Magnetic moments of Ca3CoGe5O14 (P321)

The starting structure is that of Ba3FeGe5O14 (P321), with Fe replaced by Co, and Ba replaced by Ca.

Method
VASP relaxed the atoms and the lattice in PBE+U, with PBE PAW potentials (O, Ca_pv, Co, Ge_d), a 520 eV cutoff, Gaussian smearing of 0.05 eV, U = 3.32 eV on Co d and 3×3×5 k-points along the computed cell's own vectors. r2SCAN was run once at that geometry, with no U, from the same starting spins. The spins are collinear and spin–orbit coupling is left out, so no moment has an orbital part. An atom's moment is the part within a sphere round it, so the atoms' moments needn't add up to the cell's. In a test, such moments on V to Ni lay typically 0.2 to 0.4 μB from measured ordered moments.

Computing times, on virtual CPUs of a shared server
Method | k-points | Work | Runs | Total CPU time
PBE+U (VASP) | 3×3×5 | 1 cell of 23 atoms, relaxed | 2 | 24 min
r2SCAN (VASP) | 3×3×5 | 1 cell of 23 atoms, fixed geometry | 1 | 34 min
A total includes any relaxation, mostly from another method's geometry, and further runs for band edges, spin states, other properties or references, whose cells and meshes can differ.

The PBE+U formation energy is against the pure elements, each relaxed by the same method but with no U on Co. It includes the fitted corrections of Wang et al. (2021) that the Materials Project uses: −0.687 eV for each O and −1.638 eV for each Co. In a test on known compounds, such values lay typically 0.05 eV per atom from measured enthalpies, and over 0.18 in one case of ten. It doesn't show whether the crystal is stable against other compounds.

Structure
The crystal is trigonal (P321). Its 23-atom cell in extended XYZ format, in Å:
23
Lattice="8.1288 0 0 -4.0644 7.0397 0 0 0 5.1191" pbc="T T T"
O 5.657 2.267 3.516
O 3.199 1.007 3.516
O 3.337 3.765 3.516
O 1.294 1.022 1.312
O 4.302 5.408 1.312
O 6.597 0.61 1.312
O 4.064 2.347 0.95
O -2.77 6.018 3.807
O 2.533 6.43 3.807
O 0.238 1.631 3.807
O 0 4.693 4.169
O -0.865 6.033 1.603
O 1.593 4.772 1.603
O -0.728 3.274 1.603
Ca -2.394 4.146 0
Ca 4.788 0 0
Ca 1.67 2.893 0
Co 0 0 0
Ge 0 4.693 2.445
Ge 4.064 2.347 2.674
Ge 1.967 0 2.56
Ge 3.081 5.336 2.56
Ge -0.983 1.703 2.56

Spin moments in μB, in the same order of atoms:
PBE+U: 0.00 0.00 0.00 0.03 0.03 0.03 0.00 0.03 0.03 0.03 0.00 0.00 0.00 0.00 0.00 0.00 0.00 2.72 0.00 0.00 0.00 0.00 0.00
r2SCAN: 0.00 0.00 0.00 0.05 0.05 0.05 0.00 0.05 0.05 0.05 0.00 0.00 0.00 0.00 0.00 0.00 0.00 2.67 0.00 0.00 0.00 0.00 0.00

Results
Net spin moment of the 23-atom cell: PBE+U gives 3.00 μB, r2SCAN gives 3.00 μB
Formation energy: PBE+U gives −2.453 eV/atom
Volume: PBE+U gives 12.74 Å³ per atom

In PBE+U the state given has parallel spins, and a gap at the computed k-points. Its spins started with sizes of 4 μB on Co. The crystal was relaxed from a start with parallel spins. No other order was tried, so the true one is left open. The relaxation kept the symmetry of the atoms and their starting spins. Any distortions of under 0.02 Å were then averaged out.